Crystal record: MgCdO2 (Pmmn)

This crystal was derived from MgZnO2 (Pmmn; itself made from MgO by substitution) by replacing Zn by Cd.

We optimised the atoms and lattice with plane-wave r2SCAN in VASP, keeping the symmetry. We then ran the hybrid HSE06 (VASP) on the result.

Computing times, on virtual CPUs of a shared Intel Xeon server
Method | k-points | One run
r2SCAN (VASP) | 8×6×4 | not given
r2SCAN+rVV10 (VASP) | 8×6×4 | not given
TASK (GPAW) | 8×6×4 | 6.2 min on 2 CPUs
HSEsol (VASP) | 5×3×2 | not given
HSE06 (VASP) | 5×3×2 | not given
HSE06+BSE (VASP) | 9×6×5 | not given
One run is the wall time to compute the 8-atom cell from scratch, at fixed geometry with those k-points, plus any analysis of its bands, orbitals and charges, which differs between methods. The time of a method with +BSE in its name includes its semilocal bands and screening, but not the run whose gap it borrows.

For the thermal conductivity, force constants were fitted to randomly displaced supercells, with k-meshes of their own, for the phonons' Boltzmann equation with three-phonon, four-phonon and isotope scattering. The crystal is perfect, ordered and at its 0 K volume, and conduction and scattering by electrons are left out. With r2SCAN or PBEsol, half of about 90 measured crystals came within a fifth and nine in ten within a factor of 2, not counting the softest and most anharmonic, for which no value is given. Heat that tunnels between modes is added, by Wigner's formula. Where no program gave Born charges under r2SCAN, PBEsol's were used, which in eleven tests changed a value by up to 4%. Where vibrations are sensitive to thermal motion, as here, PBEsol has typically come out a sixth too low. A random alloy can conduct several times less than an ordered one, and tens of times less if its masses differ widely. A learned potential lacks long-range dipole forces, and is typically 10 to 25% from DFT.

The crystal is orthorhombic (Pmmn). Its primitive cell in POSCAR format:
MgCdO2
1.0
3.1186 0 0
0 4.5133 0
0 0 6.4262
O Mg Cd
4 2 2
Direct
0 0.5 0.8449
0.5 0 0.1551
0 0.5 0.4002
0.5 0 0.5998
0 0 0.3856
0.5 0.5 0.6144
0 0 0.8696
0.5 0.5 0.1304

At 0 K, r2SCAN finds no imaginary vibration at the zone centre.

Property | r2SCAN | HSE06
Band gap (eV) | 1.65 | 2.51
Formation energy (eV/atom) | −2.077 | n/a
Volume per atom (Å³) | 11.31 | n/a
Mean lattice thermal conductivity at 300 K (W/(m K)) | 6.7 | n/a

In r2SCAN the gap is indirect; the valence edge is mainly O p; the conduction edge is mainly Cd s and O s. LDA in the program Quantum ESPRESSO disagrees on the band gap, giving 1.02 eV. Excitons were added by the Bethe-Salpeter equation (HSE06+BSE, in VASP), on r2SCAN bands moved rigidly to the gap of HSE06. The equation's k-mesh and limited bands can put its refractive index 5% off, or 10% near the absorption edge. HSE06's gap is often 1 to 3 eV too narrow in a wide-gap crystal, and about 1 eV in a thin film, which puts the excitons too low by as much, and an index up to 15% too high. In HSE06+BSE, the mean refractive index at 589 nm is 2.23.